Relaxed structures from a DFT study of Ga on Ti's site in TiO2 (I41/amd)

They can include metastable forms and reference structures, such as a clean host or a free molecule. Learned potentials proposed many of the starting structures, and made any amorphous part.

A periodic cell (GaO48Ti23, charge -1), relaxed in r2SCAN:
72
Lattice="0 0 9.58 -7.5551 7.5551 0 -9.4438 -1.8888 4.79" pbc="T T T"
Ti -3.736 2.828 1.197
Ti -7.558 6.654 1.197
O -5.662 2.839 1.604
O -9.45 6.609 1.611
O -7.549 2.839 3.182
O -3.776 2.829 3.188
O -11.335 6.601 3.187
O -7.555 6.622 3.191
Ti -5.67 -0.942 3.591
Ti -9.441 2.81 3.598
Ti -5.659 2.835 3.583
Ti -9.447 6.599 3.606
O -9.439 0.944 3.986
O -5.67 0.944 3.994
O -1.903 0.94 4.001
O -13.215 4.721 3.998
O -9.435 4.718 3.997
O -5.661 4.726 3.999
O -9.453 -0.955 5.577
O -5.669 -0.948 5.575
O -13.231 2.836 5.575
O -9.446 2.845 5.579
O -5.67 2.839 5.575
O -9.449 6.607 5.58
Ga -9.445 0.946 5.987
Ti -5.71 0.947 5.991
Ti -1.902 0.931 5.989
Ti -13.22 4.72 5.987
Ti -9.439 4.677 5.986
Ti -5.667 4.721 5.987
O -11.344 0.948 6.398
O -7.545 0.948 6.397
O -3.783 0.95 6.396
O -15.107 4.726 6.401
O -11.336 4.734 6.401
O -7.55 4.741 6.401
O -9.442 0.937 7.992
O -5.666 0.939 7.977
O -1.892 0.925 7.973
O -13.219 4.712 7.977
O -9.441 4.697 7.981
O -5.661 4.711 7.976
Ti -11.316 0.935 8.373
Ti -3.79 0.94 8.371
Ti -7.58 0.951 8.377
Ti -15.111 4.728 8.384
Ti -11.331 4.716 8.384
Ti -7.554 4.73 8.394
O -7.531 -0.946 8.793
O -11.334 2.833 8.794
O -7.53 2.837 8.791
O -3.755 2.831 8.785
O -11.322 6.606 8.788
O -7.546 6.612 8.786
O -11.335 0.942 10.376
O -7.568 0.948 10.374
O -3.793 0.939 10.365
O -15.115 4.723 10.371
O -11.343 4.723 10.37
O -7.562 4.728 10.37
Ti -7.561 -0.937 10.778
Ti -11.326 2.823 10.776
Ti -7.541 2.847 10.778
Ti -11.33 6.61 10.778
O -9.446 -0.935 11.179
O -5.667 -0.935 11.184
O -13.222 2.84 11.184
O -9.442 2.838 11.181
O -7.552 -0.961 12.761
O -11.333 2.835 12.763
Ti -9.451 -0.928 13.178
Ti -13.219 2.832 13.172

A periodic cell (GaO48Ti23, charge +1), relaxed in r2SCAN:
72
Lattice="0 0 9.58 -7.5551 7.5551 0 -9.4438 -1.8888 4.79" pbc="T T T"
Ti -3.73 2.837 1.225
Ti -7.544 6.36 1.263
O -5.657 2.792 1.622
O -9.386 6.76 1.593
O -7.557 2.825 3.196
O -3.803 2.786 3.235
O -11.313 6.602 3.169
O -7.544 6.577 3.223
Ti -5.641 -0.962 3.59
Ti -5.67 2.801 3.606
Ti -9.447 2.942 3.577
Ti -9.44 6.67 3.59
O -9.41 0.832 3.677
O -5.726 0.913 4.009
O -1.917 0.953 3.999
O -13.172 4.714 4.011
O -5.66 4.696 4
O -9.432 4.752 3.953
O -9.551 0.005 4.905
O -9.416 2.861 5.499
O -5.666 -0.957 5.582
O -13.304 2.834 5.593
O -5.707 2.818 5.595
O -9.49 6.595 5.565
Ti -5.739 0.917 6.003
Ti -1.978 0.952 5.975
Ti -13.219 4.717 5.987
Ti -5.649 4.676 5.992
Ti -9.458 4.753 5.992
Ga -9.458 1.242 6.312
O -3.822 0.964 6.379
O -11.329 4.699 6.4
O -15.141 4.812 6.386
O -7.555 4.753 6.431
O -7.567 0.944 6.481
O -11.358 1.065 6.505
O -1.901 0.816 7.904
O -5.651 0.93 8.009
O -13.219 4.686 7.962
O -9.442 4.694 7.975
O -5.673 4.721 8
O -9.449 0.958 8.152
Ti -7.524 0.893 8.427
Ti -3.776 0.952 8.381
Ti -7.545 4.649 8.372
Ti -15.095 4.684 8.383
Ti -11.339 4.723 8.401
Ti -11.385 0.968 8.458
O -7.496 -0.981 8.784
O -11.377 2.849 8.838
O -7.515 2.824 8.824
O -3.704 2.829 8.799
O -11.34 6.601 8.792
O -7.554 6.621 8.948
O -11.364 0.941 10.429
O -7.547 0.887 10.41
O -3.752 0.956 10.363
O -7.584 4.636 10.45
O -15.07 4.678 10.359
O -11.265 4.736 10.399
Ti -7.474 -1.029 10.748
Ti -7.524 2.7 10.83
Ti -11.327 2.852 10.81
Ti -11.294 6.632 10.766
O -9.436 -1.028 11.052
O -5.625 -0.932 11.167
O -13.227 2.827 11.206
O -9.443 2.776 11.193
O -7.526 -1.101 12.712
O -11.332 2.859 12.788
Ti -9.425 -1.113 12.915
Ti -13.218 2.826 13.193

A periodic cell (GaO48Ti23, charge +3), relaxed in r2SCAN:
72
Lattice="0 0 9.58 -7.5551 7.5551 0 -9.4438 -1.8888 4.79" pbc="T T T"
Ti -3.818 2.786 1.177
Ti -7.502 6.526 1.247
O -5.689 2.902 1.63
O -9.393 6.832 1.576
O -7.573 2.781 3.2
O -3.786 2.838 3.218
O -11.302 6.625 3.156
O -7.538 6.628 3.211
Ti -5.661 -0.937 3.461
Ti -9.467 2.907 3.598
Ti -5.711 2.866 3.568
Ti -9.42 6.66 3.597
O -9.527 0.921 4.047
O -5.603 0.909 4.011
O -1.811 0.992 3.997
O -9.431 4.755 3.968
O -5.675 4.699 4.058
O -13.161 4.81 4.104
O -13.141 2.804 5.594
O -5.825 2.826 5.62
O -9.421 2.9 5.573
O -9.427 6.65 5.557
O -6.27 -0.893 5.686
O -8.793 -0.845 5.682
Ti -1.832 0.971 5.948
Ga -9.671 1.087 5.926
Ti -5.492 1.065 5.931
Ti -13.229 4.568 6.035
Ti -5.695 4.747 6.045
Ti -9.461 4.756 5.997
O -7.51 -0.319 6.205
O -3.767 0.911 6.325
O -11.41 0.801 6.405
O -7.568 4.799 6.442
O -11.364 4.874 6.389
O -15.095 4.521 6.453
O -9.277 1.01 7.77
O -5.836 0.968 7.786
O -1.932 0.971 7.964
O -13.219 4.691 8.012
O -9.455 4.75 7.972
O -5.676 4.832 8.026
Ti -3.768 0.947 8.371
Ti -11.389 0.976 8.355
Ti -15.099 4.695 8.416
Ti -11.335 4.75 8.388
Ti -7.58 4.777 8.392
Ti -7.598 0.961 8.529
O -7.524 -0.963 8.838
O -11.29 2.844 8.772
O -7.522 2.893 8.824
O -3.848 2.851 8.767
O -11.36 6.641 8.764
O -7.611 6.734 8.904
O -3.906 0.949 10.313
O -11.349 0.966 10.36
O -7.583 0.959 10.395
O -15.127 4.711 10.411
O -7.644 4.747 10.417
O -11.287 4.754 10.371
Ti -7.515 -0.993 10.757
Ti -11.331 2.838 10.765
Ti -7.587 2.856 10.793
Ti -11.238 6.613 10.762
O -5.646 -0.953 11.163
O -9.433 -0.9 11.188
O -13.238 2.829 11.199
O -9.457 2.836 11.192
O -7.543 -0.942 12.73
O -11.347 2.865 12.763
Ti -9.413 -0.871 13.082
Ti -13.214 2.856 13.157

A periodic cell (GaO48Ti23, atomic moments summing to 0.8 μB), relaxed in r2SCAN:
72
Lattice="0 0 9.58 -7.5551 7.5551 0 -9.4438 -1.8888 4.79" pbc="T T T"
Ti -3.736 2.818 1.193
Ti -7.558 6.654 1.193
O -5.666 2.836 1.604
O -9.451 6.607 1.605
O -7.548 2.824 3.193
O -3.77 2.822 3.191
O -11.33 6.597 3.193
O -7.552 6.613 3.194
Ti -5.668 -0.945 3.587
Ti -9.443 2.817 3.591
Ti -5.654 2.834 3.581
Ti -9.442 6.599 3.605
O -9.439 0.937 3.98
O -5.662 0.938 3.987
O -1.894 0.936 3.994
O -13.211 4.715 3.993
O -9.431 4.711 3.989
O -5.66 4.717 3.992
O -9.456 -0.955 5.588
O -5.674 -0.952 5.579
O -13.238 2.832 5.58
O -9.446 2.839 5.582
O -5.667 2.832 5.577
O -9.449 6.6 5.579
Ga -9.446 0.94 5.987
Ti -5.71 0.94 5.992
Ti -1.903 0.92 5.989
Ti -13.219 4.71 5.988
Ti -9.435 4.67 5.994
Ti -5.665 4.712 5.99
O -11.346 0.944 6.388
O -7.547 0.937 6.384
O -3.781 0.935 6.39
O -15.109 4.723 6.393
O -11.336 4.725 6.392
O -7.55 4.727 6.395
O -9.441 0.934 7.988
O -5.67 0.94 7.973
O -1.894 0.933 7.976
O -13.22 4.705 7.976
O -9.442 4.699 7.978
O -5.665 4.714 7.978
Ti -11.312 0.938 8.38
Ti -3.796 0.94 8.369
Ti -7.581 0.951 8.382
Ti -15.111 4.727 8.388
Ti -11.335 4.719 8.386
Ti -7.558 4.728 8.397
O -7.531 -0.951 8.789
O -11.329 2.829 8.79
O -7.532 2.832 8.789
O -3.76 2.826 8.784
O -11.323 6.603 8.785
O -7.547 6.61 8.787
O -11.334 0.935 10.374
O -7.57 0.939 10.372
O -3.797 0.935 10.369
O -15.111 4.715 10.371
O -11.344 4.715 10.371
O -7.567 4.721 10.373
Ti -7.554 -0.947 10.773
Ti -11.323 2.812 10.772
Ti -7.54 2.84 10.77
Ti -11.328 6.599 10.772
O -9.443 -0.952 11.185
O -5.666 -0.945 11.184
O -13.219 2.827 11.185
O -9.443 2.832 11.185
O -7.552 -0.954 12.77
O -11.333 2.829 12.772
Ti -9.454 -0.935 13.163
Ti -13.226 2.829 13.167

A periodic cell (GaO48Ti23, charge +2, atomic moments summing to 0.9 μB), relaxed in r2SCAN:
72
Lattice="0 0 9.58 -7.5551 7.5551 0 -9.4438 -1.8888 4.79" pbc="T T T"
Ti -3.739 2.833 1.227
Ti -7.538 6.324 1.284
O -5.668 2.784 1.634
O -9.378 6.776 1.585
O -7.576 2.732 3.217
O -3.792 2.806 3.223
O -11.31 6.616 3.167
O -7.542 6.584 3.22
Ti -9.448 3.063 3.543
Ti -5.631 -0.962 3.598
Ti -5.671 2.789 3.608
Ti -9.438 6.722 3.578
O -9.413 4.811 3.937
O -5.7 0.907 4.018
O -1.914 0.977 4.016
O -13.178 4.711 4.006
O -5.692 4.678 4
O -9.448 0.134 4.806
O -9.425 2.909 5.463
O -5.673 -0.96 5.585
O -13.283 2.828 5.6
O -5.704 2.806 5.601
O -9.52 6.617 5.565
Ti -5.747 0.91 6.009
Ti -2.001 0.967 5.983
Ti -13.218 4.711 5.987
Ti -5.646 4.663 5.999
Ti -9.459 4.793 6.018
O -3.82 0.958 6.394
Ga -9.461 1.347 6.357
O -11.331 4.709 6.404
O -15.142 4.796 6.382
O -7.552 4.756 6.438
O -7.594 0.924 6.476
O -11.331 1.004 6.482
O -1.88 0.892 7.938
O -5.668 0.925 8.004
O -13.221 4.682 7.965
O -9.438 4.686 7.974
O -5.67 4.709 8.003
O -9.45 0.992 8.172
Ti -7.539 0.869 8.441
Ti -3.8 0.959 8.392
Ti -7.537 4.61 8.378
Ti -15.09 4.663 8.387
Ti -11.344 4.734 8.4
Ti -11.385 0.985 8.463
O -7.501 -0.997 8.79
O -7.507 2.8 8.833
O -3.724 2.828 8.805
O -11.377 2.855 8.837
O -11.32 6.609 8.788
O -7.557 6.582 8.938
O -11.332 0.947 10.437
O -7.586 0.862 10.419
O -3.779 0.954 10.367
O -15.035 4.661 10.359
O -11.278 4.742 10.397
O -7.574 4.609 10.46
Ti -7.45 -1.046 10.745
Ti -7.531 2.673 10.837
Ti -11.33 2.855 10.804
Ti -11.285 6.63 10.765
O -9.44 -1.15 11.03
O -5.626 -0.949 11.176
O -13.218 2.814 11.215
O -9.443 2.825 11.182
O -7.55 -1.039 12.728
Ti -9.433 -1.245 12.842
O -11.316 2.823 12.799
O -9.462 0.829 13.226
Ti -13.219 2.822 13.195

A periodic cell (GaO48Ti23, charge +2, atomic moments summing to 0.9 μB), relaxed in r2SCAN:
72
Lattice="0 0 9.58 -7.5551 7.5551 0 -9.4438 -1.8888 4.79" pbc="T T T"
Ti -3.814 2.768 1.187
Ti -7.547 6.697 1.206
O -5.687 2.862 1.627
O -9.445 6.664 1.592
O -3.789 2.815 3.231
O -7.57 2.851 3.193
O -11.322 6.639 3.179
O -7.555 6.645 3.197
Ti -5.653 -0.924 3.457
Ti -9.461 2.85 3.591
Ti -5.708 2.886 3.556
Ti -9.429 6.614 3.61
O -5.651 0.929 4.033
O -9.471 0.967 3.984
O -1.823 0.973 3.988
O -9.454 4.734 4.001
O -5.676 4.732 4.023
O -13.182 4.807 4.103
O -9.408 -0.898 5.584
O -13.246 2.787 5.581
O -9.387 2.844 5.592
O -5.798 2.882 5.605
O -9.441 6.629 5.569
O -5.932 -0.918 5.777
Ga -9.654 0.979 5.905
Ti -5.487 1.146 5.949
Ti -1.823 0.941 5.95
Ti -13.237 4.532 6.045
Ti -9.45 4.693 5.988
Ti -5.703 4.798 6.028
O -7.047 -0.208 6.181
O -11.424 0.941 6.416
O -3.748 0.921 6.356
O -15.118 4.676 6.419
O -11.362 4.793 6.384
O -7.569 4.786 6.422
O -9.248 0.965 7.766
O -5.779 1.062 7.852
O -1.919 0.956 7.971
O -13.228 4.66 7.998
O -9.459 4.73 7.978
O -5.671 4.796 7.998
Ti -3.759 0.944 8.377
Ti -11.371 0.959 8.355
Ti -15.121 4.73 8.388
Ti -11.33 4.728 8.375
Ti -7.577 4.768 8.399
Ti -7.578 0.97 8.559
O -7.485 -0.944 8.839
O -11.285 2.828 8.776
O -3.808 2.842 8.775
O -7.536 2.887 8.827
O -11.379 6.625 8.765
O -7.576 6.652 8.808
O -3.847 0.933 10.333
O -11.336 0.954 10.36
O -7.604 0.968 10.414
O -15.136 4.74 10.397
O -11.347 4.731 10.361
O -7.596 4.775 10.398
Ti -7.574 -0.955 10.794
Ti -11.342 2.818 10.768
Ti -7.595 2.945 10.788
Ti -11.272 6.58 10.758
O -9.441 -0.921 11.192
O -5.664 -0.938 11.179
O -13.24 2.832 11.188
O -9.464 2.859 11.189
O -7.557 -0.944 12.773
O -11.356 2.866 12.766
Ti -13.222 2.848 13.149
Ti -9.447 -0.913 13.184

A periodic cell (GaO48Ti23, charge +1), relaxed in r2SCAN:
72
Lattice="0 0 9.58 -7.5551 7.5551 0 -9.4438 -1.8888 4.79" pbc="T T T"
Ti -3.805 2.824 1.189
Ti -7.461 6.556 1.254
O -5.701 2.863 1.61
O -9.382 6.818 1.586
O -11.297 6.599 3.145
O -7.582 2.787 3.171
O -3.814 2.822 3.203
O -7.523 6.599 3.218
Ti -5.624 -0.988 3.555
Ti -5.71 2.804 3.597
Ti -9.457 2.888 3.581
Ti -9.411 6.655 3.588
O -5.655 0.911 3.966
O -9.58 0.958 4.022
O -1.858 0.97 4.012
O -13.232 4.703 3.981
O -5.664 4.687 4.037
O -9.434 4.753 3.981
O -5.558 -1.005 5.54
O -13.184 2.811 5.561
O -5.867 2.771 5.596
O -9.347 2.899 5.568
O -9.467 6.641 5.573
O -8.813 -0.713 5.764
Ti -5.618 0.847 5.928
Ti -1.881 0.954 6.003
Ga -9.617 1.111 5.987
Ti -13.177 4.675 5.986
Ti -9.436 4.745 5.995
Ti -5.698 4.65 6.005
O -7.77 0.308 6.239
O -3.819 0.964 6.348
O -11.405 0.858 6.408
O -15.051 4.622 6.432
O -11.31 4.678 6.412
O -7.561 4.827 6.444
O -5.835 0.967 7.824
O -1.942 0.951 7.966
O -9.463 1.077 7.953
O -13.203 4.731 7.989
O -9.437 4.786 8
O -5.691 4.76 8.004
Ti -7.674 0.903 8.446
Ti -11.387 0.958 8.394
Ti -3.827 0.957 8.351
Ti -15.066 4.683 8.418
Ti -11.323 4.735 8.403
Ti -7.567 4.769 8.412
O -7.577 -0.974 8.813
O -3.841 2.825 8.764
O -11.372 2.85 8.802
O -7.565 2.886 8.794
O -11.372 6.635 8.76
O -7.574 6.78 8.94
O -7.589 0.939 10.342
O -3.884 0.951 10.322
O -11.34 0.952 10.381
O -15.093 4.697 10.399
O -11.282 4.752 10.38
O -7.581 4.761 10.418
Ti -7.489 -1.013 10.776
Ti -11.342 2.842 10.777
Ti -7.567 2.819 10.762
Ti -11.262 6.642 10.758
O -5.643 -0.956 11.154
O -9.439 -0.915 11.212
O -13.252 2.779 11.174
O -9.454 2.844 11.174
O -7.526 -0.924 12.743
O -11.35 2.868 12.753
Ti -9.4 -0.826 13.104
Ti -13.234 2.824 13.153

A periodic cell (GaO96Ti47, charge -1), relaxed in r2SCAN:
144
Lattice="0 -7.5551 9.58 0 7.5551 9.58 -11.3326 -7.5551 0" pbc="T T T"
O -3.784 -2.834 0.791
Ti -7.594 -4.722 1.201
Ti 0.001 -0.91 1.193
O -5.666 -4.72 1.608
O -1.894 -0.95 1.61
O -7.558 -4.724 3.188
O -3.777 -4.724 3.189
O -3.778 -0.951 3.187
O 0.001 -0.938 3.191
Ti -9.445 -8.497 3.594
Ti -9.468 -4.72 3.586
Ti -5.678 -4.721 3.58
Ti -5.666 -0.944 3.592
Ti -1.887 -0.944 3.593
O -9.431 -6.616 4.007
O -5.667 -6.611 3.997
O -5.667 -2.833 3.998
O -1.885 -2.834 3.997
O -1.895 0.939 4.005
O -9.452 -8.501 5.585
O -9.46 -4.721 5.59
O -5.676 -4.722 5.579
O -1.898 -4.722 5.58
O -5.671 -0.944 5.582
O -1.891 -0.946 5.584
O -1.883 2.833 5.589
Ti -9.449 -10.388 5.987
Ti -9.45 -6.609 5.989
Ti -5.669 -6.609 5.985
Ti -9.45 -2.836 5.99
Ti -5.669 -2.836 5.986
Ti -1.889 -2.834 5.987
Ti -1.888 0.947 5.989
O -7.559 -6.608 6.394
O -3.783 -6.606 6.39
O -7.559 -2.83 6.395
O -3.783 -2.833 6.388
O -0.003 -2.842 6.388
O -3.78 0.947 6.395
O -0.003 0.94 6.397
O -0.003 4.731 6.397
O -9.44 -10.381 7.97
O -9.444 -6.614 7.98
O -5.669 -6.611 7.973
O -1.897 -6.623 7.97
O -9.445 -2.835 7.98
O -5.669 -2.838 7.973
O -1.897 -2.825 7.969
O -5.667 0.944 7.973
O -1.892 0.941 7.979
O -1.893 4.719 7.98
Ti -7.559 -10.389 8.381
Ti -7.559 -6.609 8.384
Ti -3.781 -6.609 8.381
Ti -0.005 -6.591 8.392
Ti -0.003 -2.855 8.392
Ti -7.559 -2.833 8.384
Ti -3.78 -2.833 8.38
Ti -7.56 0.946 8.381
Ti -3.78 0.946 8.384
Ti -0.003 0.937 8.397
Ti -0.004 4.729 8.396
O -7.549 -8.497 8.787
O -3.779 -8.502 8.787
O -11.331 -4.722 8.783
O -7.551 -4.722 8.79
O -3.769 -4.722 8.783
O 0.001 -4.722 8.77
O -7.55 -0.947 8.787
O -3.78 -0.942 8.787
O 0.001 -0.947 8.786
O -3.778 2.833 8.79
O 0.001 6.613 8.785
O -7.551 -10.382 10.365
O -7.556 -6.61 10.371
O -3.79 -6.616 10.365
O -0.003 -6.628 10.367
O -7.556 -2.834 10.37
O -3.789 -2.827 10.364
O -0.003 -2.816 10.368
O -7.55 0.938 10.364
O -3.784 0.945 10.371
O -0.003 0.947 10.366
O -0.003 4.72 10.366
Ti -11.331 -8.535 10.773
Ti -7.554 -8.501 10.777
Ti -3.775 -8.5 10.777
Ti -11.331 -4.722 10.769
Ti -7.543 -4.723 10.783
Ti -3.739 -4.723 10.78
Ga 0 -4.722 10.776
Ti -7.554 -0.944 10.777
Ti -3.775 -0.946 10.778
Ti -3.787 2.832 10.784
O -9.429 -12.275 11.188
O -9.437 -8.488 11.19
O -5.666 -8.498 11.186
O -9.441 -4.719 11.185
O -5.666 -4.719 11.188
O -1.904 -4.721 11.188
O -9.437 -0.95 11.19
O -5.666 -0.943 11.187
O -1.895 -0.934 11.191
O -1.891 2.835 11.185
O -7.552 -8.499 12.767
O -7.554 -4.724 12.769
O -3.774 -4.723 12.769
O 0 -4.723 12.784
O 0.001 -0.955 12.771
O -7.552 -0.95 12.767
O -3.779 -0.944 12.768
O 0.001 2.831 12.764
Ti -9.445 -8.499 13.174
Ti -9.444 -4.721 13.169
Ti -5.657 -4.721 13.162
Ti -1.868 -4.724 13.164
Ti -5.666 -0.944 13.172
Ti -1.887 -0.946 13.174
Ti -1.889 2.833 13.168
O -9.431 -10.383 13.586
O -9.441 -6.61 13.577
O -5.66 -6.611 13.578
O -9.441 -2.834 13.577
O -5.661 -2.833 13.578
O -1.896 -2.828 13.587
O -1.885 0.945 13.578
O -9.452 -8.498 15.165
O -9.446 -4.721 15.16
O -5.667 -4.722 15.16
O -5.671 -0.944 15.162
O -1.892 -0.942 15.166
Ti -9.449 -6.611 15.568
Ti -5.669 -6.609 15.566
Ti -5.669 -2.836 15.566
Ti -1.888 -2.836 15.569
Ti -1.889 0.944 15.567
O -7.556 -6.606 15.968
O -7.556 -2.833 15.969
O -3.78 -2.831 15.974
O -0.003 0.957 15.968
O -9.44 -6.623 17.549
O -5.667 -2.838 17.553
Ti -3.78 -2.834 17.963
O -7.561 -4.722 18.363

A periodic cell (GaO96Ti47, charge +1), relaxed in r2SCAN:
144
Lattice="0 -7.5551 9.58 0 7.5551 9.58 -11.3326 -7.5551 0" pbc="T T T"
O -3.727 -2.82 0.813
Ti -7.609 -4.719 1.216
O -5.676 -4.708 1.604
O -1.844 -0.817 1.612
O -11.331 -8.531 3.237
O -7.542 -4.741 3.213
O -3.781 -4.723 3.188
O -3.764 -0.959 3.184
Ti -9.433 -8.501 3.628
Ti -5.667 -4.727 3.59
Ti -5.662 -0.958 3.595
Ti -1.898 -0.938 3.625
Ti -9.404 -4.745 3.671
O -9.415 -6.623 4.046
O -5.665 -6.623 3.996
O -5.66 -2.84 4.004
O -1.892 -2.839 3.985
O -1.912 0.934 4.047
O -9.448 -8.519 5.598
O -5.697 -4.729 5.58
O -1.9 -4.738 5.564
O -5.66 -0.957 5.584
O -1.884 -0.962 5.601
O -9.437 -4.725 5.652
O -1.898 2.832 5.654
Ti -9.425 -10.423 5.979
Ti -9.43 -6.634 6.021
Ti -5.688 -6.618 5.975
Ti -1.901 -2.853 5.977
Ti -9.423 -2.835 6.008
Ti -5.667 -2.847 5.991
Ti -5.644 0.934 5.976
Ti -1.899 0.932 6.02
O -7.557 -6.632 6.413
O -3.808 -6.595 6.365
O -3.784 -2.862 6.39
O 0 -2.883 6.367
O -7.557 -2.831 6.423
O -3.775 0.921 6.411
O 0.001 0.937 6.407
O 0 4.758 6.438
O -1.904 -6.724 7.883
O -9.439 -10.355 7.952
O -9.44 -6.607 8.001
O -5.659 -6.593 7.98
O -5.662 -2.852 7.988
O -9.451 -2.788 8.013
O -1.89 -2.807 7.958
O -5.671 0.96 7.981
O -1.892 0.953 8.001
O -1.88 4.766 8.013
Ti -0.001 -2.732 8.323
O -11.303 -12.377 8.448
Ti -7.555 -10.393 8.385
Ti -7.539 -6.608 8.406
Ti -3.778 -6.603 8.377
Ti -11.331 -2.863 8.375
Ti -7.545 -2.824 8.408
Ti -3.777 -2.841 8.384
Ti -3.79 0.946 8.404
Ti -7.549 0.951 8.377
Ti 0.001 0.97 8.354
O -0.003 -0.923 8.742
O -7.542 -8.5 8.789
O -3.803 -8.493 8.802
O -11.33 -4.711 8.806
O -7.554 -4.715 8.802
O -3.702 -4.729 8.79
O -7.523 -0.94 8.802
O -3.784 -0.945 8.786
O -3.779 2.841 8.8
O -0.002 6.648 8.961
O -0.067 -5.65 9.67
O -11.326 -10.377 10.255
O -7.548 -10.391 10.366
O -7.544 -6.613 10.382
O -3.765 -6.597 10.367
O -7.606 -2.821 10.394
O -3.8 -2.836 10.365
O -3.788 0.942 10.38
O -0.003 0.905 10.363
O -7.562 0.956 10.366
O 0.001 4.641 10.45
Ti -7.539 -8.506 10.771
Ti -3.765 -8.479 10.781
Ti -7.529 -4.718 10.784
Ti -3.729 -4.717 10.799
Ti -3.795 -0.952 10.768
Ti -0.005 -0.966 10.786
Ti -7.566 -0.924 10.78
Ti 0 2.716 10.831
Ti -3.803 2.836 10.781
Ti -11.33 -1.19 10.864
Ga -0.001 -4.434 11.103
O -9.442 -8.521 11.173
O -5.649 -8.494 11.182
O -9.443 -4.758 11.185
O -5.659 -4.709 11.189
O -1.892 -0.976 11.167
O -5.683 -0.939 11.182
O -9.486 -0.82 11.19
O -1.89 2.801 11.184
O -9.438 -12.246 11.283
O -1.907 -4.653 11.296
O -0.002 -1.004 12.744
O -7.545 -8.53 12.755
O -3.796 -4.754 12.8
O -7.553 -4.723 12.77
O -7.567 -0.962 12.764
O -3.787 -0.97 12.754
O 0 2.794 12.776
O -0.001 -4.725 12.945
Ti -9.428 -8.533 13.152
Ti -9.429 -4.729 13.16
Ti -5.671 -4.728 13.176
Ti -5.671 -0.957 13.174
Ti -1.908 -0.971 13.16
Ti -1.905 2.829 13.159
Ti -1.937 -4.735 13.254
O -9.416 -6.635 13.534
O -1.915 0.923 13.53
O -9.417 -10.399 13.612
O -5.675 -6.625 13.58
O -9.44 -2.843 13.563
O -5.668 -2.84 13.585
O -1.921 -2.842 13.616
O -9.407 -8.513 15.141
O -9.431 -4.739 15.146
O -1.921 -0.955 15.14
O -5.638 -4.729 15.163
O -5.673 -0.955 15.162
Ti -9.37 -6.638 15.499
Ti -1.962 0.933 15.504
Ti -5.663 -2.844 15.569
Ti -1.907 -2.824 15.592
O -11.329 -6.679 15.814
O -7.525 -6.596 15.95
O -7.546 -2.859 15.968
O -3.776 -2.827 16.002
O -9.427 -6.733 17.476
O -5.67 -2.85 17.569
Ti -11.325 -6.774 17.681
Ti -3.788 -2.824 17.987
O -7.627 -4.728 18.367
